Relaxed structures: Bi2Te2Se

A uniaxial stress strained Bi2Te2Se along [1-100]. Positive strain is tensile. The atoms and the rest of the lattice relaxed, so that the only stress is the imposed one.

Bi2Te2Se (R3m), -1.6% uniaxial strain along [1-100], relaxed in PBE+D3(BJ) (VASP):
{"group": "Cm", "cell": {"a": 7.343, "b": 4.328, "c": 10.176, "beta": 103.31}, "sites": [["Bi", "2a", 0.098, 0.5, 0.7943], ["Bi", "2a", 0.4051, 0, 0.214], ["Se", "2a", 0.2892, 0.5, 0.3674], ["Te", "2a", 0.0028, 0, 0.0088], ["Te", "2a", 0.205, 0, 0.6155]]}

Bi2Te2Se (R3m), -0.8% uniaxial strain along [1-100], relaxed in PBE+D3(BJ) (VASP):
{"group": "Cm", "cell": {"a": 7.403, "b": 4.318, "c": 10.163, "beta": 103.75}, "sites": [["Bi", "2a", 0.098, 0.5, 0.7942], ["Bi", "2a", 0.4049, 0, 0.2141], ["Se", "2a", 0.2892, 0.5, 0.3674], ["Te", "2a", 0.0029, 0, 0.0088], ["Te", "2a", 0.205, 0, 0.6154]]}

Bi2Te2Se (R3m), +0.8% uniaxial strain along [1-100], relaxed in PBE+D3(BJ) (VASP):
{"group": "Cm", "cell": {"a": 7.522, "b": 4.3, "c": 10.136, "beta": 104.61}, "sites": [["Bi", "2a", 0.0954, 0.5, 0.7855], ["Bi", "2a", 0.402, 0, 0.206], ["Se", "2a", 0.2109, 0, 0.6326], ["Te", "2a", 0.2948, 0.5, 0.3847], ["Te", "2a", 0.4969, 0.5, 0.9911]]}

Bi2Te2Se (R3m), +1.6% uniaxial strain along [1-100], relaxed in PBE+D3(BJ) (VASP):
{"group": "Cm", "cell": {"a": 7.582, "b": 4.292, "c": 10.121, "beta": 105.03}, "sites": [["Bi", "2a", 0.098, 0.5, 0.7938], ["Bi", "2a", 0.4045, 0, 0.2146], ["Se", "2a", 0.2892, 0.5, 0.3674], ["Te", "2a", 0.0032, 0, 0.009], ["Te", "2a", 0.2052, 0, 0.6152]]}

Bi2Te2Se (R3m), +1.6% uniaxial strain along [1-100], other dimensions held, relaxed in PBE+D3(BJ) (VASP):
{"group": "Cm", "cell": {"a": 7.582, "b": 4.308, "c": 10.164, "beta": 104.4}, "sites": [["Bi", "2a", 0.0968, 0.5, 0.7862], ["Bi", "2a", 0.4006, 0, 0.2052], ["Se", "2a", 0.2138, 0, 0.6347], ["Te", "2a", 0.2917, 0.5, 0.3827], ["Te", "2a", 0.497, 0.5, 0.9912]]}
